Relaxed structures: Ti2MoPt

In Ti2MoPt, every Mo atom was replaced by V, Cr or Nb. Each began in the structure of Ti2MoPt, and the atoms and the lattice relaxed within its symmetry.

Ti2MoPt (Fm-3m), relaxed in PBEsol (our DFT code):
{"group": "Fm-3m", "cell": {"a": 6.213}, "sites": [["Mo", "4b", 0, 0, 0.5], ["Pt", "4a", 0, 0, 0], ["Ti", "8c", 0.25, 0.25, 0.25]]}

Ti2MoPt (Fm-3m), relaxed in PBE (VASP):
{"group": "Fm-3m", "cell": {"a": 6.284}, "sites": [["Mo", "4b", 0, 0, 0.5], ["Pt", "4a", 0, 0, 0], ["Ti", "8c", 0.25, 0.25, 0.25]]}

Ti2VPt (Fm-3m), spin-polarized, relaxed in r2SCAN (our DFT code):
{"group": "Fm-3m", "cell": {"a": 6.241}, "sites": [["Pt", "4a", 0, 0, 0], ["Ti", "8c", 0.25, 0.25, 0.25], ["V", "4b", 0, 0, 0.5]]}

Ti2CrPt (Fm-3m), relaxed in r2SCAN (our DFT code):
{"group": "Fm-3m", "cell": {"a": 6.141}, "sites": [["Cr", "4b", 0, 0, 0.5], ["Pt", "4a", 0, 0, 0], ["Ti", "8c", 0.25, 0.25, 0.25]]}

Ti2NbPt (Fm-3m), relaxed in PBE (VASP):
{"group": "Fm-3m", "cell": {"a": 6.356}, "sites": [["Nb", "4b", 0, 0, 0.5], ["Pt", "4a", 0, 0, 0], ["Ti", "8c", 0.25, 0.25, 0.25]]}

Ti2CrPt (Fm-3m), held on the lattice of Ti2MoPt, spin-polarized, relaxed in PBEsol (our DFT code):
{"group": "Fm-3m", "cell": {"a": 6.213}, "sites": [["Cr", "4b", 0, 0, 0.5], ["Pt", "4a", 0, 0, 0], ["Ti", "8c", 0.25, 0.25, 0.25]]}

Ti2CrPt (Fm-3m), held on the lattice of Ti2MoPt, spin-polarized, relaxed in r2SCAN (our DFT code):
{"group": "Fm-3m", "cell": {"a": 6.258}, "sites": [["Cr", "4b", 0, 0, 0.5], ["Pt", "4a", 0, 0, 0], ["Ti", "8c", 0.25, 0.25, 0.25]]}
